Relaxed structures: CoPdNi2

Films of CoPdNi2 with (11-20) faces were cut to different thicknesses. Each has the bulk's composition, and bare surfaces. The in-plane lattice was held at the bulk's, and all atoms relaxed.

CoPdNi2 (P-6m2), spin-polarized, relaxed in PBEsol:
{"group": "P-6m2", "cell": {"a": 2.566, "c": 8.173}, "sites": [["Co", "1e", "2/3", "1/3", 0], ["Ni", "2h", "1/3", "2/3", 0.2333], ["Pd", "1f", "2/3", "1/3", 0.5]]}

The (11-20) surface of CoPdNi2 (P-6m2), 3.8 Å film, spin-polarized, relaxed in PBEsol:
12
Lattice="8.1734 0 0 0 4.4448 0 0 0 15.5652" pbc="T T F"
Pd 4.087 3.736 6.397
Ni 1.931 0.684 6.661
Ni 6.242 0.684 6.661
Co 0 3.775 6.702
Pd 4.087 1.517 7.783
Co 0 1.594 7.783
Ni 1.991 2.899 7.783
Ni 6.182 2.899 7.783
Ni 1.931 0.684 8.904
Ni 6.242 0.684 8.904
Co 0 3.775 8.863
Pd 4.087 3.736 9.168

The (11-20) surface of CoPdNi2 (P-6m2), 5.1 Å film, spin-polarized, relaxed in PBEsol:
16
Lattice="8.1734 0 0 0 4.4448 0 0 0 16.8478" pbc="T T F"
Pd 4.087 3.715 6.315
Ni 1.945 0.668 6.747
Ni 6.228 0.668 6.747
Co 0 3.821 6.77
Pd 4.087 1.504 7.741
Ni 1.972 2.922 7.728
Ni 6.201 2.922 7.728
Co 0 1.559 7.778
Ni 1.972 0.699 9.119
Ni 6.201 0.699 9.119
Pd 4.087 3.727 9.107
Co 0 3.781 9.07
Co 0 1.599 10.078
Ni 1.945 2.89 10.101
Ni 6.228 2.89 10.101
Pd 4.087 1.493 10.533

The (11-20) surface of CoPdNi2 (P-6m2), 6.4 Å film, spin-polarized, relaxed in PBEsol:
20
Lattice="8.1734 0 0 0 4.4448 0 0 0 18.1305" pbc="T T F"
Pd 4.087 3.739 6.324
Ni 1.908 0.671 6.732
Ni 6.265 0.671 6.732
Co 0 3.739 6.745
Pd 4.087 1.518 7.664
Co 0 1.547 7.829
Ni 1.962 2.932 7.794
Ni 6.211 2.932 7.794
Ni 1.943 0.746 9.065
Ni 6.23 0.746 9.065
Co 0 3.722 9.065
Pd 4.087 3.737 9.065
Co 0 1.547 10.301
Ni 1.962 2.932 10.336
Ni 6.211 2.932 10.336
Pd 4.087 1.518 10.467
Ni 1.908 0.671 11.399
Ni 6.265 0.671 11.399
Co 0 3.739 11.385
Pd 4.087 3.739 11.806

The (11-20) surface of CoPdNi2 (P-6m2), 7.7 Å film, spin-polarized, relaxed in PBEsol:
24
Lattice="8.1734 0 0 0 4.4448 0 0 0 19.4131" pbc="T T F"
Pd 4.087 3.744 6.274
Ni 1.921 0.643 6.763
Ni 6.252 0.643 6.763
Co 0 3.751 6.782
Pd 4.087 1.53 7.639
Co 0 1.537 7.834
Ni 1.953 2.914 7.827
Ni 6.22 2.914 7.827
Pd 4.087 3.749 9.006
Ni 1.945 0.754 9.106
Ni 6.229 0.754 9.106
Co 0 3.735 9.103
Co 0 1.512 10.31
Ni 1.945 2.976 10.307
Ni 6.229 2.976 10.307
Pd 4.087 1.527 10.407
Ni 1.953 0.692 11.586
Ni 6.22 0.692 11.586
Co 0 3.76 11.579
Pd 4.087 3.752 11.774
Co 0 1.529 12.632
Ni 1.921 2.866 12.65
Ni 6.252 2.866 12.65
Pd 4.087 1.522 13.139
